Relaxed structures: AsN

In a sheet of AsN, a fraction x of the As atoms was replaced by Sb. Every composition used one cell of 8 atoms with 4 of these sites, and the atoms and the in-plane lattice relaxed.

A sheet of AsN, relaxed in PBE (VASP):
8
Lattice="4.19 2.961 0 -4.19 2.961 0 0 0 15.1756" pbc="T T F"
As -3.697 2.961 6.525
As 0.493 2.961 6.525
N 1.602 1.481 6.964
N 1.602 4.442 6.964
N -0.493 2.961 8.212
N 3.697 2.961 8.212
As -1.602 1.481 8.651
As -1.602 4.442 8.651

A sheet of AsN, relaxed in LDA (CP2K):
8
Lattice="3.8417 2.9299 0 -3.8417 2.9299 0 0 0 15.1756" pbc="T T F"
As -3.439 2.93 6.508
As 0.403 2.93 6.508
N 1.518 1.465 6.922
N 1.518 4.395 6.922
N -0.403 2.93 8.254
N 3.439 2.93 8.254
As -1.518 1.465 8.668
As -1.518 4.395 8.668

A sheet of SbAs3N4, relaxed in PBE (VASP):
8
Lattice="4.1755 3.0433 0 -4.1755 3.0433 0 0 0 15.2268" pbc="T T F"
As -3.696 3.039 6.529
As 0.479 3.047 6.529
N 1.568 1.522 6.936
N 1.586 4.565 6.965
N -0.439 2.988 8.242
N 3.736 3.099 8.242
As -1.562 1.522 8.629
Sb -1.672 4.565 8.836

A sheet of SbAs3N4, relaxed in LDA (CP2K) (doubtful: it relaxed to a cell whose proportions differ from the given one's by over 8%):
8
Lattice="3.7338 3.031 0 -3.7338 3.031 0 0 0 15.2268" pbc="T T F"
As -3.366 3.031 6.502
As 0.368 3.031 6.502
N 1.466 1.516 6.885
N 1.478 4.547 6.911
N -0.323 2.969 8.289
N 3.411 3.093 8.289
As -1.455 1.516 8.65
Sb -1.579 4.547 8.879

A sheet of SbAsN2, relaxed in PBE (VASP):
8
Lattice="4.1108 3.1244 0 -4.1234 3.1414 0 0 0 15.2806" pbc="T T F"
Sb -3.721 3.135 6.399
As 0.491 3.131 6.591
N 1.603 1.634 6.95
N 1.601 4.631 6.987
N -0.454 3.069 8.294
N 3.659 3.196 8.331
As -1.565 1.569 8.69
Sb -1.665 4.697 8.881

A sheet of SbAsN2, relaxed in LDA (CP2K) (doubtful: it relaxed to a cell whose proportions differ from the given one's by over 8%):
8
Lattice="3.5838 3.1263 0 -3.6027 3.154 0 0 0 15.2806" pbc="T T F"
Sb -3.347 3.151 6.342
As 0.351 3.127 6.568
N 1.497 1.656 6.903
N 1.462 4.627 6.931
N -0.33 3.063 8.35
N 3.289 3.219 8.378
As -1.441 1.564 8.713
Sb -1.555 4.714 8.938

A sheet of Sb3AsN4, relaxed in PBE (VASP):
8
Lattice="4.1276 3.2221 0 -4.1276 3.2221 0 0 0 15.3343" pbc="T T F"
Sb -3.724 3.222 6.414
As 0.481 3.222 6.593
N 1.58 1.692 6.96
N 1.58 4.753 6.96
N -0.402 3.222 8.321
N 3.738 3.222 8.364
Sb -1.627 1.61 8.863
Sb -1.627 4.834 8.863

A sheet of Sb3AsN4, relaxed in LDA (CP2K) (doubtful: it relaxed to a cell whose proportions differ from the given one's by over 8%):
8
Lattice="3.6206 3.2255 0 -3.6206 3.2255 0 0 0 15.3343" pbc="T T F"
Sb -3.361 3.226 6.358
As 0.352 3.226 6.574
N 1.468 1.713 6.906
N 1.468 4.738 6.906
N -0.278 3.226 8.375
N 3.386 3.226 8.402
Sb -1.517 1.605 8.908
Sb -1.517 4.846 8.908

A sheet of SbN, relaxed in PBE (VASP) (doubtful):
8
Lattice="4.1494 3.3055 0 -4.1494 3.3055 0 0 0 15.388" pbc="T T F"
Sb -3.714 3.306 6.481
Sb 0.435 3.306 6.481
N 1.639 1.653 6.986
N 1.639 4.958 6.986
N -0.435 3.306 8.402
N 3.714 3.306 8.402
Sb -1.639 1.653 8.908
Sb -1.639 4.958 8.908

A sheet of SbN, relaxed in LDA (CP2K) (doubtful: it relaxed to a cell whose proportions differ from the given one's by over 8%):
8
Lattice="3.6707 3.3031 0 -3.6707 3.3031 0 0 0 15.388" pbc="T T F"
Sb -3.37 3.303 6.438
Sb 0.301 3.303 6.438
N 1.535 1.652 6.939
N 1.535 4.955 6.939
N -0.301 3.303 8.449
N 3.37 3.303 8.449
Sb -1.535 1.652 8.95
Sb -1.535 4.955 8.95
